Relaxed structures: SnGeSi10

One point defect at a time was put into SnGeSi10: Si vacancy (site 7 of 10); H interstitial; Li interstitial. The perfect cell has 24 atoms. Its lattice was held, and the atoms relaxed.

SnGeSi10 (P1), relaxed in PBE (GPAW):
24
Lattice="0 7.9028 0 -6.8516 -3.9514 0 3.4178 1.9757 9.6932" pbc="T T T"
Ge -1.153 1.976 0.801
Ge -1.153 5.927 0.801
Si -4.561 -0.001 0.98
Si -4.561 3.95 0.98
Si -5.704 -1.976 1.67
Si -2.293 0.001 1.684
Si -5.704 1.975 1.67
Si -2.293 3.952 1.684
Si 1.129 1.975 4.026
Si 1.129 5.926 4.026
Si -2.278 0 4.071
Si -2.278 3.951 4.071
Si -3.45 -1.975 4.815
Si -3.45 1.976 4.815
Si 0.015 3.951 4.802
Si 0.015 7.903 4.802
Si 0.116 3.951 7.15
Si 0.116 7.902 7.15
Si -3.547 -1.975 7.196
Si -3.547 1.977 7.196
Si 2.275 3.953 8.024
Si 2.275 7.904 8.024
Sn -1.148 1.975 8.093
Sn -1.148 5.926 8.093

A neutral Si vacancy (site 7 of 10) in SnGeSi10 (P1), 24-atom cell, relaxed in PBE (GPAW):
23
Lattice="0 7.9028 0 -6.8516 -3.9514 0 3.4178 1.9757 9.6932" pbc="T T T"
Ge -1.258 1.973 0.771
Ge -1.234 5.931 0.8
Si -4.669 -0.025 0.904
Si -4.648 3.989 0.865
Si -2.407 -0.002 1.647
Si -5.769 2 1.605
Si -2.4 3.954 1.647
Si -5.812 -1.993 1.656
Si -2.415 -0.007 4.049
Si 0.978 1.933 4.048
Si -2.392 3.951 4.04
Si 0.999 5.964 4.027
Si -3.586 -1.985 4.78
Si -3.573 1.978 4.785
Si -0.093 3.953 4.774
Si -0.163 -0.018 4.889
Si -0.039 3.956 7.139
Si -3.628 -1.949 7.159
Si -3.62 1.955 7.17
Sn -1.09 1.649 7.92
Sn -1.096 6.253 7.899
Si 2.145 3.954 7.988
Si 2.296 7.904 8.04

A neutral H interstitial in SnGeSi10 (P1), 24-atom cell, relaxed in PBE (GPAW):
25
Lattice="0 7.9028 0 -6.8516 -3.9514 0 3.4178 1.9757 9.6932" pbc="T T T"
Ge -1.198 5.83 0.842
Ge -1.188 1.858 0.87
Si -4.599 -0.059 0.987
Si -4.613 3.867 1.031
Si -5.734 -2.051 1.695
Si -2.349 -0.11 1.733
Si -5.752 1.895 1.714
Si -2.341 3.848 1.71
Si 1.082 1.838 4.046
Si -2.329 -0.114 4.111
Si -2.361 3.815 4.09
Si 1.063 5.792 4.06
Si -0.067 3.796 4.748
Si -3.503 5.807 4.849
Si -0.043 7.776 4.844
Si -3.516 1.842 4.856
H 1.041 5.633 6.473
Si 0.34 4.318 6.995
Si 0.036 0.044 7.194
Si -3.544 1.884 7.241
Si -3.635 5.779 7.228
Sn -1.113 2.157 8.091
Si 2.33 3.827 8.117
Si 2.192 7.764 8.074
Sn -1.277 5.942 8.175

A neutral Li interstitial in SnGeSi10 (P1), 24-atom cell, relaxed in PBE (GPAW):
25
Lattice="0 7.9028 0 -6.8516 -3.9514 0 3.4178 1.9757 9.6932" pbc="T T T"
Ge -1.066 1.974 0.836
Ge -1.15 5.924 0.795
Si -4.567 -0.033 0.997
Si -4.57 3.979 1.008
Si -5.666 -1.974 1.729
Si -2.284 -0.008 1.697
Si -5.704 1.969 1.672
Si -2.284 3.956 1.699
Si 1.134 5.931 4.025
Si -2.29 0.003 4.075
Si 1.131 1.974 4.072
Si -2.299 3.95 4.075
Si -3.448 -1.973 4.808
Si -3.458 1.976 4.802
Si 0.003 3.961 4.762
Si 0.009 7.897 4.779
Si 0.096 3.956 7.108
Si 0.142 7.9 7.121
Si -3.582 -1.979 7.182
Si -3.585 1.98 7.177
Si 2.27 3.952 8.015
Si 2.278 7.903 8.029
Sn -1.185 1.934 8.057
Sn -1.186 5.973 8.071
Li 0.002 3.952 9.662
